Relaxed structures: MgI2

Biaxial strain was applied to MgI2 in the (0001) plane. Positive strain is tensile. The atoms and the rest of the lattice relaxed, so that the only stress is the imposed one.

MgI2 (P-3m1), relaxed in rVV10 (our DFT code):
{"group": "P-3m1", "cell": {"a": 4.194, "c": 6.814}, "sites": [["I", "2d", "1/3", "2/3", 0.2479], ["Mg", "1a", 0, 0, 0]]}

MgI2 (P-3m1), relaxed in optB88-vdW (SIESTA):
{"group": "P-3m1", "cell": {"a": 4.208, "c": 6.884}, "sites": [["I", "2d", "1/3", "2/3", 0.2462], ["Mg", "1a", 0, 0, 0]]}

MgI2 (P-3m1), -1.6% biaxial strain in the (0001) plane, relaxed in r2SCAN+D3(BJ) (our DFT code):
{"group": "P-3m1", "cell": {"a": 4.087, "c": 6.962}, "sites": [["I", "2d", "1/3", "2/3", 0.2426], ["Mg", "1a", 0, 0, 0]]}

MgI2 (P-3m1), -1.6% biaxial strain in the (0001) plane, relaxed in rVV10 (our DFT code):
{"group": "P-3m1", "cell": {"a": 4.127, "c": 6.887}, "sites": [["I", "2d", "1/3", "2/3", 0.2487], ["Mg", "1a", 0, 0, 0]]}

MgI2 (P-3m1), -1.6% biaxial strain in the (0001) plane, relaxed in r2SCAN+rVV10 (VASP):
{"group": "P-3m1", "cell": {"a": 4.088, "c": 6.956}, "sites": [["I", "2d", "1/3", "2/3", 0.243], ["Mg", "1a", 0, 0, 0]]}

MgI2 (P-3m1), -1.6% biaxial strain in the (0001) plane, relaxed in optB88-vdW (SIESTA):
{"group": "P-3m1", "cell": {"a": 4.141, "c": 6.949}, "sites": [["I", "2d", "1/3", "2/3", 0.2471], ["Mg", "1a", 0, 0, 0]]}

MgI2 (P-3m1), -0.8% biaxial strain in the (0001) plane, relaxed in r2SCAN+D3(BJ) (our DFT code):
{"group": "P-3m1", "cell": {"a": 4.12, "c": 6.933}, "sites": [["I", "2d", "1/3", "2/3", 0.242], ["Mg", "1a", 0, 0, 0]]}

MgI2 (P-3m1), -0.8% biaxial strain in the (0001) plane, relaxed in rVV10 (our DFT code):
{"group": "P-3m1", "cell": {"a": 4.161, "c": 6.848}, "sites": [["I", "2d", "1/3", "2/3", 0.2484], ["Mg", "1a", 0, 0, 0]]}

MgI2 (P-3m1), -0.8% biaxial strain in the (0001) plane, relaxed in r2SCAN+rVV10 (VASP):
{"group": "P-3m1", "cell": {"a": 4.121, "c": 6.925}, "sites": [["I", "2d", "1/3", "2/3", 0.2425], ["Mg", "1a", 0, 0, 0]]}

MgI2 (P-3m1), -0.8% biaxial strain in the (0001) plane, relaxed in optB88-vdW (SIESTA):
{"group": "P-3m1", "cell": {"a": 4.175, "c": 6.916}, "sites": [["I", "2d", "1/3", "2/3", 0.2466], ["Mg", "1a", 0, 0, 0]]}

MgI2 (P-3m1), +0.8% biaxial strain in the (0001) plane, relaxed in r2SCAN+D3(BJ) (our DFT code):
{"group": "P-3m1", "cell": {"a": 4.187, "c": 6.871}, "sites": [["I", "2d", "1/3", "2/3", 0.2409], ["Mg", "1a", 0, 0, 0]]}

MgI2 (P-3m1), +0.8% biaxial strain in the (0001) plane, relaxed in rVV10 (our DFT code):
{"group": "P-3m1", "cell": {"a": 4.228, "c": 6.776}, "sites": [["I", "2d", "1/3", "2/3", 0.2476], ["Mg", "1a", 0, 0, 0]]}

MgI2 (P-3m1), +0.8% biaxial strain in the (0001) plane, relaxed in r2SCAN+rVV10 (VASP):
{"group": "P-3m1", "cell": {"a": 4.187, "c": 6.862}, "sites": [["I", "2d", "1/3", "2/3", 0.2414], ["Mg", "1a", 0, 0, 0]]}

MgI2 (P-3m1), +0.8% biaxial strain in the (0001) plane, relaxed in optB88-vdW (SIESTA):
{"group": "P-3m1", "cell": {"a": 4.242, "c": 6.851}, "sites": [["I", "2d", "1/3", "2/3", 0.2457], ["Mg", "1a", 0, 0, 0]]}

MgI2 (P-3m1), +1.6% biaxial strain in the (0001) plane, relaxed in r2SCAN+D3(BJ) (our DFT code):
{"group": "P-3m1", "cell": {"a": 4.22, "c": 6.84}, "sites": [["I", "2d", "1/3", "2/3", 0.2404], ["Mg", "1a", 0, 0, 0]]}

MgI2 (P-3m1), +1.6% biaxial strain in the (0001) plane, relaxed in rVV10 (our DFT code):
{"group": "P-3m1", "cell": {"a": 4.261, "c": 6.739}, "sites": [["I", "2d", "1/3", "2/3", 0.2472], ["Mg", "1a", 0, 0, 0]]}

MgI2 (P-3m1), +1.6% biaxial strain in the (0001) plane, relaxed in LDA (GPAW):
{"group": "P-3m1", "cell": {"a": 4.143, "c": 6.61}, "sites": [["I", "2d", "1/3", "2/3", 0.2471], ["Mg", "1a", 0, 0, 0]]}

MgI2 (P-3m1), +1.6% biaxial strain in the (0001) plane, relaxed in r2SCAN+rVV10 (VASP):
{"group": "P-3m1", "cell": {"a": 4.221, "c": 6.829}, "sites": [["I", "2d", "1/3", "2/3", 0.2409], ["Mg", "1a", 0, 0, 0]]}

MgI2 (P-3m1), +1.6% biaxial strain in the (0001) plane, relaxed in optB88-vdW (SIESTA):
{"group": "P-3m1", "cell": {"a": 4.276, "c": 6.815}, "sites": [["I", "2d", "1/3", "2/3", 0.2453], ["Mg", "1a", 0, 0, 0]]}

MgI2 (P-3m1), +1.6% biaxial strain in the (0001) plane, other dimensions held, relaxed in r2SCAN+D3(BJ) (our DFT code):
{"group": "P-3m1", "cell": {"a": 4.22, "c": 6.901}, "sites": [["I", "2d", "1/3", "2/3", 0.2387], ["Mg", "1a", 0, 0, 0]]}

MgI2 (P-3m1), +1.6% biaxial strain in the (0001) plane, other dimensions held, relaxed in rVV10 (our DFT code):
{"group": "P-3m1", "cell": {"a": 4.261, "c": 6.813}, "sites": [["I", "2d", "1/3", "2/3", 0.2452], ["Mg", "1a", 0, 0, 0]]}

MgI2 (P-3m1), +1.6% biaxial strain in the (0001) plane, other dimensions held, relaxed in r2SCAN+rVV10 (VASP):
{"group": "P-3m1", "cell": {"a": 4.221, "c": 6.893}, "sites": [["I", "2d", "1/3", "2/3", 0.2391], ["Mg", "1a", 0, 0, 0]]}

MgI2 (P-3m1), +1.6% biaxial strain in the (0001) plane, other dimensions held, relaxed in optB88-vdW (SIESTA):
{"group": "P-3m1", "cell": {"a": 4.276, "c": 6.884}, "sites": [["I", "2d", "1/3", "2/3", 0.2434], ["Mg", "1a", 0, 0, 0]]}
